Relaxed structures: Pb2ZrTiO6

Biaxial strain was applied to Pb2ZrTiO6 in the (001) plane. Positive strain is tensile. Indices refer to the conventional cell of the ordered crystal (Amm2). The atoms and the rest of the lattice relaxed, so that the only stress is the imposed one.

Pb2ZrTiO6 (Amm2), +1.5% biaxial strain in the (001) plane, relaxed in PBEsol (VASP):
{"group": "Amm2", "cell": {"a": 8.053, "b": 5.857, "c": 5.862}, "sites": [["O", "4c", 0.2626, 0, 0.4617], ["O", "4d", 0, 0.2334, 0.22], ["O", "4e", 0.5, 0.2498, 0.2162], ["Pb", "4c", 0.2604, 0, 0.0578], ["Ti", "2b", 0.5, 0, 0.5278], ["Zr", "2a", 0, 0, 0.5031]]}

Pb2ZrTiO6 (Amm2), +3% biaxial strain in the (001) plane, relaxed in PBEsol (VASP):
{"group": "Amm2", "cell": {"a": 8.172, "b": 5.944, "c": 5.791}, "sites": [["O", "4c", 0.2625, 0, 0.4642], ["O", "4d", 0, 0.2324, 0.2181], ["O", "4e", 0.5, 0.2493, 0.7156], ["Pb", "4c", 0.2609, 0, 0.0579], ["Ti", "2b", 0.5, 0, 0.5279], ["Zr", "2a", 0, 0, 0.5027]]}

Pb2ZrTiO6 (Amm2), +4.5% biaxial strain in the (001) plane, relaxed in PBEsol (VASP):
{"group": "Amm2", "cell": {"a": 8.291, "b": 6.03, "c": 5.726}, "sites": [["O", "4c", 0.2624, 0, 0.4662], ["O", "4d", 0, 0.2316, 0.2163], ["O", "4e", 0.5, 0.2478, 0.7154], ["Pb", "4c", 0.2612, 0, 0.0579], ["Ti", "2b", 0.5, 0, 0.5284], ["Zr", "2a", 0, 0, 0.5022]]}

Pb2ZrTiO6 (Amm2), +4.5% biaxial strain in the (001) plane, other dimensions held, relaxed in PBEsol (VASP):
{"group": "Amm2", "cell": {"a": 8.291, "b": 6.03, "c": 5.939}, "sites": [["O", "4c", 0.2621, 0, 0.4613], ["O", "4d", 0, 0.2346, 0.2158], ["O", "4e", 0.5, 0.2461, 0.7084], ["Pb", "4c", 0.2601, 0, 0.0691], ["Ti", "2b", 0.5, 0, 0.5298], ["Zr", "2a", 0, 0, 0.503]]}
